Crystal record: FePd6Au (P4/mmm)

The starting structure is that of FePd3 (Pm-3m), with half of the Fe replaced by Au in one ordered arrangement.

Method
The geometry is from PBE (VASP, 450 eV cutoff) under symmetry constraints. Values from the machine-learned potential MACE-MPA-0 follow a separate relaxation.

Computing times, on virtual CPUs of a shared server
Method | k-points | One run
PBE (VASP) | 9×9×5 | 4.5 min on 2 CPUs
MACE-MPA-0 | n/a | under 1 s on 1 CPU
One run is the wall time to compute the 8-atom cell from scratch, at fixed geometry with those k-points, plus any analysis of its bands, orbitals and charges, which differs between methods.

The density of states is a broadened average over interpolated bands, and can be 20% or more from the value at the Fermi level itself. Bulk FePd6Au was computed with parallel spins. At its relaxed geometry under PBE, one antiparallel start ends about 205 meV per magnetic atom higher, and no other order was tried. The k-mesh alone can make changes of about 3% in the density of states, so its trend here is hardly resolved.

Structure
data_FePd6Au
_symmetry_space_group_name_H-M 'P4/mmm'
_symmetry_Int_Tables_number 123
_cell_length_a 3.95
_cell_length_b 3.95
_cell_length_c 7.842
_cell_angle_alpha 90
_cell_angle_beta 90
_cell_angle_gamma 90
loop_
_atom_site_label
_atom_site_fract_x
_atom_site_fract_y
_atom_site_fract_z
Fe1 0 0 0
Pd1 0.5 0.5 0
Pd2 0 0.5 0.2378
Pd3 0.5 0.5 0.5
Au1 0 0 0.5

Properties
Property | PBE | MACE-MPA-0
Formation energy (eV/atom) | −0.089 | −0.082
Spin moment per atom (μB) | 0.61 | n/a
Volume per atom (Å³) | 15.30 | 15.41
Bulk modulus (GPa) | n/a | 156
Density of states at E_F (states/eV per atom) | 0.98 | n/a

It has no band gap in PBE, and the states at the Fermi level are mainly Pd d.

Stability
At 0 K, MACE-MPA-0 finds no imaginary vibration in a supercell of 32 atoms.